Orthorhombic NbRh2CuAl8 from first principles

NbRh2CuAl8 was modelled from TiRh2CuAl8 (C222; itself made from Al2Cu by substitution) by replacing Ti by Nb.

The geometry is from PBE (VASP, 500 eV cutoff) under symmetry constraints. Values from the machine-learned potential MACE-MPA-0 follow a separate relaxation.

Computing times, on virtual CPUs of a shared server
Method | k-points | One run
PBE (VASP) | 7×7×4 | 4.1 min on 2 CPUs
MACE-MPA-0 | n/a | under 1 s on 1 CPU
One run is the wall time to compute the 12-atom cell from scratch, at fixed geometry with those k-points, plus any analysis of its bands, orbitals and charges, which differs between methods.

The density of states is a broadened average over interpolated bands, and can be 20% or more from the value at the Fermi level itself.

Method | Formation energy (eV/atom) | Volume per atom (Å³) | Bulk modulus (GPa) | Density of states within 0.4 eV of E_F (states/eV per atom)
PBE | −0.315 | 18.02 | n/a | 0.43
MACE-MPA-0 | −0.332 | 17.71 | 113 | n/a

It has no band gap in PBE.

At 0 K, MACE-MPA-0 finds no imaginary vibration in a supercell of 48 atoms.

The crystal is orthorhombic (Cmmm). Its primitive cell in extended XYZ format, in Å:
12
Lattice="0 -4.4242 -2.794 0 4.4242 -2.794 8.7448 0 0" pbc="T T T"
Al 6.59 0 -4.178
Al 4.372 2.212 -1.397
Al 0 2.212 -1.397
Al 6.59 0 -1.41
Al 2.155 0 -1.41
Al 0 -2.212 -1.397
Al 4.372 -2.212 -1.397
Al 2.155 0 -4.178
Nb 4.372 0 0
Cu 0 0 0
Rh 0 0 -2.794
Rh 4.372 0 -2.794